Relaxed structures: MgCd2SSe2

Films of MgCd2SSe2 with (010) faces were cut to different thicknesses. Each has the bulk's composition, and bare surfaces. Indices refer to the conventional cell of the ordered crystal (Cmc21). The in-plane lattice was held at the bulk's, and all atoms relaxed.

The (010) surface of MgCd2SSe2 (Cmc21), 3.6 Å film, relaxed in HSE06:
12
Lattice="6.8815 0 0 0 12.7465 0 0 0 14.4059" pbc="T T F"
Se 1.064 4.261 6.214
Se 1.064 8.485 6.214
S 1.147 0 6.596
Mg 6.778 6.373 6.924
Cd 6.825 2.102 7.089
Cd 6.825 10.644 7.089
Cd 3.385 4.271 7.317
Cd 3.385 8.475 7.317
Mg 3.337 0 7.482
S 4.588 6.373 7.809
Se 4.504 2.112 8.192
Se 4.504 10.635 8.192

The (010) surface of MgCd2SSe2 (Cmc21), 3.6 Å film, relaxed in PBEsol:
12
Lattice="6.8425 0 0 0 12.6301 0 0 0 14.4059" pbc="T T F"
Se 1.069 4.214 6.193
Se 1.069 8.416 6.193
S 1.127 0 6.555
Mg 6.74 6.315 6.948
Cd 6.782 2.084 7.087
Cd 6.782 10.546 7.087
Cd 3.361 4.231 7.319
Cd 3.361 8.399 7.319
Mg 3.319 0 7.458
S 4.548 6.315 7.851
Se 4.49 2.101 8.213
Se 4.49 10.529 8.213

The (010) surface of MgCd2SSe2 (Cmc21), 3.6 Å film, relaxed in r2SCAN:
12
Lattice="6.8762 0 0 0 12.7289 0 0 0 14.4059" pbc="T T F"
Se 1.061 4.256 6.209
Se 1.061 8.473 6.209
S 1.146 0 6.59
Mg 6.775 6.364 6.929
Cd 6.821 2.101 7.096
Cd 6.821 10.628 7.096
Cd 3.383 4.263 7.31
Cd 3.383 8.466 7.31
Mg 3.337 0 7.476
S 4.584 6.364 7.816
Se 4.499 2.109 8.197
Se 4.499 10.62 8.197

The (010) surface of MgCd2SSe2 (Cmc21), 7.3 Å film, relaxed in HSE06:
24
Lattice="6.8815 0 0 0 12.7465 0 0 0 18.0422" pbc="T T F"
Se 0.91 4.338 6.329
Se 0.91 8.408 6.329
S 1.035 0 6.374
Mg 3.237 0 7.154
Cd 3.272 4.322 7.24
Cd 3.272 8.425 7.24
Cd 0.275 2.092 7.513
Cd 0.275 10.654 7.513
Mg 0.134 6.373 7.667
Se 4.466 2.09 7.873
Se 4.466 10.657 7.873
S 4.512 6.373 8.032
S 1.071 6.373 10.01
Se 1.025 2.09 10.17
Se 1.025 10.657 10.17
Mg 3.575 6.373 10.375
Cd 3.715 2.092 10.529
Cd 3.715 10.654 10.529
Cd 6.713 4.322 10.802
Cd 6.713 8.425 10.802
Mg 6.677 0 10.888
S 4.476 0 11.669
Se 4.351 4.338 11.713
Se 4.351 8.408 11.713

The (010) surface of MgCd2SSe2 (Cmc21), 7.3 Å film, relaxed in PBEsol:
24
Lattice="6.8425 0 0 0 12.6301 0 0 0 18.0422" pbc="T T F"
Se 0.912 4.287 6.312
Se 0.912 8.343 6.312
S 1 0 6.374
Mg 3.186 0 7.22
Cd 3.229 4.285 7.296
Cd 3.229 8.345 7.296
Cd 0.293 2.078 7.539
Cd 0.293 10.552 7.539
Mg 0.143 6.315 7.663
Se 4.463 2.083 7.894
Se 4.463 10.547 7.894
S 4.489 6.315 8.045
S 1.067 6.315 9.997
Se 1.042 2.083 10.148
Se 1.042 10.547 10.148
Mg 3.565 6.315 10.379
Cd 3.714 2.078 10.503
Cd 3.714 10.552 10.503
Cd 6.65 4.285 10.746
Cd 6.65 8.345 10.746
Mg 6.607 0 10.822
S 4.422 0 11.668
Se 4.333 4.287 11.73
Se 4.333 8.343 11.73

The (010) surface of MgCd2SSe2 (Cmc21), 7.3 Å film, relaxed in r2SCAN:
24
Lattice="6.8762 0 0 0 12.7289 0 0 0 18.0422" pbc="T T F"
Se 0.904 4.329 6.328
Se 0.904 8.4 6.328
S 1.032 0 6.374
Mg 3.236 0 7.152
Cd 3.255 4.319 7.267
Cd 3.255 8.41 7.267
Cd 0.286 2.089 7.531
Cd 0.286 10.64 7.531
Mg 0.13 6.364 7.659
Se 4.469 2.087 7.864
Se 4.469 10.641 7.864
S 4.515 6.364 8.048
S 1.077 6.364 9.994
Se 1.031 2.087 10.179
Se 1.031 10.641 10.179
Mg 3.569 6.364 10.383
Cd 3.724 2.089 10.511
Cd 3.724 10.64 10.511
Cd 6.693 4.319 10.775
Cd 6.693 8.41 10.775
Mg 6.674 0 10.89
S 4.47 0 11.668
Se 4.342 4.329 11.714
Se 4.342 8.4 11.714

The (010) surface of MgCd2SSe2 (Cmc21), 10.9 Å film, relaxed in HSE06:
36
Lattice="6.8815 0 0 0 12.7465 0 0 0 21.6786" pbc="T T F"
S 0.965 0 6.352
Se 0.842 4.35 6.359
Se 0.842 8.396 6.359
Mg 3.182 0 7.062
Cd 3.224 4.325 7.196
Cd 3.224 8.422 7.196
Cd 0.252 2.088 7.541
Cd 0.252 10.659 7.541
Se 4.426 2.079 7.793
Mg 0.103 6.373 7.758
Se 4.426 10.668 7.793
S 4.472 6.373 7.971
S 1.082 6.373 10.064
Se 0.995 2.062 10.167
Se 0.995 10.685 10.167
Mg 3.548 6.373 10.272
Cd 3.658 2.057 10.375
Cd 3.658 10.689 10.375
Cd 0.217 4.316 11.304
Cd 0.217 8.431 11.304
Mg 0.108 0 11.407
Se 4.435 4.312 11.512
Se 4.435 8.435 11.512
S 4.523 0 11.614
S 1.031 0 13.707
Mg 3.544 0 13.92
Se 0.985 4.294 13.885
Se 0.985 8.452 13.885
Cd 3.693 4.285 14.137
Cd 3.693 8.461 14.137
Cd 6.664 2.049 14.483
Cd 6.664 10.698 14.483
Mg 6.623 6.373 14.616
Se 4.283 2.023 15.319
S 4.406 6.373 15.327
Se 4.283 10.723 15.319

The (010) surface of MgCd2SSe2 (Cmc21), 10.9 Å film, relaxed in PBEsol:
36
Lattice="6.8425 0 0 0 12.6301 0 0 0 21.6786" pbc="T T F"
S 0.931 0 6.36
Se 0.836 4.305 6.36
Se 0.836 8.325 6.36
Mg 3.132 0 7.147
Cd 3.175 4.284 7.272
Cd 3.175 8.346 7.272
Cd 0.261 2.072 7.564
Cd 0.261 10.558 7.564
Se 4.422 2.072 7.829
Mg 0.103 6.315 7.778
Se 4.422 10.558 7.829
S 4.441 6.315 7.995
S 1.073 6.315 10.075
Se 1.009 2.053 10.15
Se 1.009 10.577 10.15
Mg 3.532 6.315 10.291
Cd 3.649 2.041 10.377
Cd 3.649 10.589 10.377
Cd 0.228 4.274 11.302
Cd 0.228 8.356 11.302
Mg 0.111 0 11.387
Se 4.43 4.262 11.528
Se 4.43 8.368 11.528
S 4.495 0 11.604
S 1.02 0 13.683
Se 1.001 4.243 13.849
Se 1.001 8.387 13.849
Mg 3.524 0 13.901
Cd 3.683 4.243 14.114
Cd 3.683 8.387 14.114
Cd 6.596 2.031 14.406
Cd 6.596 10.599 14.406
Mg 6.553 6.315 14.532
Se 4.258 2.01 15.318
S 4.352 6.315 15.319
Se 4.258 10.62 15.318

The (010) surface of MgCd2SSe2 (Cmc21), 10.9 Å film, relaxed in r2SCAN:
36
Lattice="6.8762 0 0 0 12.7289 0 0 0 21.6786" pbc="T T F"
S 0.96 0 6.352
Se 0.835 4.344 6.36
Se 0.835 8.385 6.36
Mg 3.18 0 7.066
Cd 3.206 4.317 7.227
Cd 3.206 8.412 7.227
Cd 0.258 2.086 7.551
Cd 0.258 10.643 7.551
Se 4.428 2.074 7.796
Mg 0.097 6.364 7.758
Se 4.428 10.655 7.796
S 4.471 6.364 7.982
S 1.088 6.364 10.057
Se 0.997 2.06 10.17
Se 0.997 10.669 10.17
Mg 3.549 6.364 10.277
Cd 3.66 2.05 10.373
Cd 3.66 10.678 10.373
Cd 0.222 4.314 11.305
Cd 0.222 8.415 11.305
Mg 0.111 0 11.402
Se 4.435 4.304 11.509
Se 4.435 8.425 11.509
S 4.526 0 11.621
S 1.033 0 13.697
Mg 3.535 0 13.921
Se 0.99 4.29 13.883
Se 0.99 8.438 13.883
Cd 3.696 4.278 14.127
Cd 3.696 8.45 14.127
Cd 6.644 2.048 14.451
Cd 6.644 10.681 14.451
Mg 6.618 6.364 14.613
Se 4.273 2.02 15.318
S 4.398 6.364 15.327
Se 4.273 10.709 15.318
